Relaxed structures: TiNiSi4

In TiNiSi4, a fraction x of the Ti atoms was replaced by Hf. Every composition used one cell of 12 atoms with 2 of these sites, and the atoms and the lattice relaxed.

TiNiSi4 (C2/m), relaxed in r2SCAN (our DFT code):
{"group": "C2/m", "cell": {"a": 6.339, "b": 3.657, "c": 7.852, "beta": 105.62}, "sites": [["Ni", "2d", 0, 0.5, 0.5], ["Si", "4i", 0.1002, 0.5, 0.8005], ["Si", "4i", 0.1211, 0, 0.3631], ["Ti", "2a", 0, 0, 0]]}

TiNiSi4 (C2/m), relaxed in PBEsol (our DFT code):
{"group": "C2/m", "cell": {"a": 6.313, "b": 3.639, "c": 7.833, "beta": 105.61}, "sites": [["Ni", "2d", 0, 0.5, 0.5], ["Si", "4i", 0.101, 0.5, 0.8025], ["Si", "4i", 0.1212, 0, 0.3631], ["Ti", "2a", 0, 0, 0]]}

TiNiSi4 (C2/m), relaxed in AM05 (VASP):
{"group": "C2/m", "cell": {"a": 6.3, "b": 3.633, "c": 7.825, "beta": 105.59}, "sites": [["Ni", "2d", 0, 0.5, 0.5], ["Si", "4i", 0.1009, 0.5, 0.8023], ["Si", "4i", 0.1213, 0, 0.3634], ["Ti", "2a", 0, 0, 0]]}

TiNiSi4 (C2/m), relaxed in r2SCAN+rVV10 (our DFT code):
{"group": "C2/m", "cell": {"a": 6.327, "b": 3.65, "c": 7.839, "beta": 105.61}, "sites": [["Ni", "2d", 0, 0.5, 0.5], ["Si", "4i", 0.1003, 0.5, 0.8007], ["Si", "4i", 0.1213, 0, 0.3635], ["Ti", "2a", 0, 0, 0]]}

TiNiSi4 (C2/m), relaxed in HSE06 (our DFT code):
{"group": "C2/m", "cell": {"a": 6.314, "b": 3.644, "c": 7.83, "beta": 105.58}, "sites": [["Ni", "2d", 0, 0.5, 0.5], ["Si", "4i", 0.1006, 0.5, 0.8015], ["Si", "4i", 0.1212, 0, 0.3633], ["Ti", "2a", 0, 0, 0]]}

TiNiSi4 (C2/m), relaxed in HSEsol+SOC (our DFT code):
{"group": "C2/m", "cell": {"a": 6.279, "b": 3.623, "c": 7.769, "beta": 105.61}, "sites": [["Ni", "2d", 0, 0.5, 0.5], ["Si", "4i", 0.1008, 0.5, 0.8022], ["Si", "4i", 0.1217, 0, 0.3649], ["Ti", "2a", 0, 0, 0]]}

TiNiSi4 (C2/m), relaxed in LDA (SIESTA):
{"group": "C2/m", "cell": {"a": 6.276, "b": 3.618, "c": 7.786, "beta": 105.6}, "sites": [["Ni", "2d", 0, 0.5, 0.5], ["Si", "4i", 0.1011, 0.5, 0.8029], ["Si", "4i", 0.1216, 0, 0.3643], ["Ti", "2a", 0, 0, 0]]}

HfTiNi2Si8 (P2/m), relaxed in PBEsol (our DFT code):
{"group": "P2/m", "cell": {"a": 6.334, "b": 3.659, "c": 7.979, "beta": 105.41}, "sites": [["Hf", "1a", 0, 0, 0], ["Ni", "1f", 0, 0.5, 0.5], ["Ni", "1g", 0.5, 0, 0.5], ["Si", "2m", 0.1226, 0, 0.3655], ["Si", "2m", 0.4078, 0, 0.2026], ["Si", "2n", 0.1045, 0.5, 0.7942], ["Si", "2n", 0.3786, 0.5, 0.6329], ["Ti", "1e", 0.5, 0.5, 0]]}

HfTiNi2Si8 (P2/m), relaxed in AM05 (VASP):
{"group": "P2/m", "cell": {"a": 6.321, "b": 3.652, "c": 7.974, "beta": 105.38}, "sites": [["Hf", "1a", 0, 0, 0], ["Ni", "1f", 0, 0.5, 0.5], ["Ni", "1g", 0.5, 0, 0.5], ["Si", "2m", 0.1226, 0, 0.3654], ["Si", "2m", 0.4081, 0, 0.2029], ["Si", "2n", 0.1046, 0.5, 0.7938], ["Si", "2n", 0.3785, 0.5, 0.6324], ["Ti", "1e", 0.5, 0.5, 0]]}

HfTiNi2Si8 (P2/m), relaxed in r2SCAN+rVV10 (our DFT code):
{"group": "P2/m", "cell": {"a": 6.347, "b": 3.669, "c": 7.98, "beta": 105.41}, "sites": [["Hf", "1a", 0, 0, 0], ["Ni", "1f", 0, 0.5, 0.5], ["Ni", "1g", 0.5, 0, 0.5], ["Si", "2m", 0.1225, 0, 0.3658], ["Si", "2m", 0.4077, 0, 0.2042], ["Si", "2n", 0.1035, 0.5, 0.7928], ["Si", "2n", 0.3787, 0.5, 0.6331], ["Ti", "1e", 0.5, 0.5, 0]]}

HfTiNi2Si8 (P2/m), relaxed in HSE06 (our DFT code):
{"group": "P2/m", "cell": {"a": 6.33, "b": 3.668, "c": 7.996, "beta": 105.32}, "sites": [["Hf", "1a", 0, 0, 0], ["Ni", "1f", 0, 0.5, 0.5], ["Ni", "1g", 0.5, 0, 0.5], ["Si", "2m", 0.122, 0, 0.3639], ["Si", "2m", 0.4089, 0, 0.2041], ["Si", "2n", 0.1042, 0.5, 0.7922], ["Si", "2n", 0.3793, 0.5, 0.6334], ["Ti", "1e", 0.5, 0.5, 0]]}

HfTiNi2Si8 (P2/m), relaxed in HSEsol+SOC (our DFT code):
{"group": "P2/m", "cell": {"a": 6.296, "b": 3.647, "c": 7.929, "beta": 105.35}, "sites": [["Hf", "1a", 0, 0, 0], ["Ni", "1f", 0, 0.5, 0.5], ["Ni", "1g", 0.5, 0, 0.5], ["Si", "2m", 0.1225, 0, 0.3658], ["Si", "2m", 0.4088, 0, 0.2034], ["Si", "2n", 0.1047, 0.5, 0.793], ["Si", "2n", 0.3785, 0.5, 0.6312], ["Ti", "1e", 0.5, 0.5, 0]]}

HfTiNi2Si8 (P2/m), relaxed in LDA (SIESTA):
{"group": "P2/m", "cell": {"a": 6.296, "b": 3.637, "c": 7.919, "beta": 105.42}, "sites": [["Hf", "1a", 0, 0, 0], ["Ni", "1f", 0, 0.5, 0.5], ["Ni", "1g", 0.5, 0, 0.5], ["Si", "2m", 0.1228, 0, 0.3662], ["Si", "2m", 0.4073, 0, 0.2019], ["Si", "2n", 0.1046, 0.5, 0.795], ["Si", "2n", 0.3783, 0.5, 0.6319], ["Ti", "1e", 0.5, 0.5, 0]]}

HfNiSi4 (C2/m), relaxed in r2SCAN (our DFT code):
{"group": "C2/m", "cell": {"a": 6.385, "b": 3.688, "c": 8.123, "beta": 105.24}, "sites": [["Hf", "2a", 0, 0, 0], ["Ni", "2d", 0, 0.5, 0.5], ["Si", "4i", 0.096, 0.5, 0.7884], ["Si", "4i", 0.1224, 0, 0.3668]]}

HfNiSi4 (C2/m), relaxed in AM05 (VASP):
{"group": "C2/m", "cell": {"a": 6.344, "b": 3.662, "c": 8.107, "beta": 105.16}, "sites": [["Hf", "2a", 0, 0, 0], ["Ni", "2d", 0, 0.5, 0.5], ["Si", "4i", 0.0965, 0.5, 0.7894], ["Si", "4i", 0.1226, 0, 0.3677]]}

HfNiSi4 (C2/m), relaxed in r2SCAN+rVV10 (our DFT code):
{"group": "C2/m", "cell": {"a": 6.37, "b": 3.679, "c": 8.109, "beta": 105.22}, "sites": [["Hf", "2a", 0, 0, 0], ["Ni", "2d", 0, 0.5, 0.5], ["Si", "4i", 0.0961, 0.5, 0.7886], ["Si", "4i", 0.1225, 0, 0.3673]]}

HfNiSi4 (C2/m), relaxed in HSEsol+SOC (our DFT code):
{"group": "C2/m", "cell": {"a": 6.326, "b": 3.656, "c": 8.081, "beta": 105.17}, "sites": [["Hf", "2a", 0, 0, 0], ["Ni", "2d", 0, 0.5, 0.5], ["Si", "4i", 0.0959, 0.5, 0.7881], ["Si", "4i", 0.1224, 0, 0.3674]]}

HfNiSi4 (C2/m), relaxed in LDA (SIESTA):
{"group": "C2/m", "cell": {"a": 6.321, "b": 3.648, "c": 8.038, "beta": 105.23}, "sites": [["Hf", "2a", 0, 0, 0], ["Ni", "2d", 0, 0.5, 0.5], ["Si", "4i", 0.097, 0.5, 0.791], ["Si", "4i", 0.1229, 0, 0.3684]]}
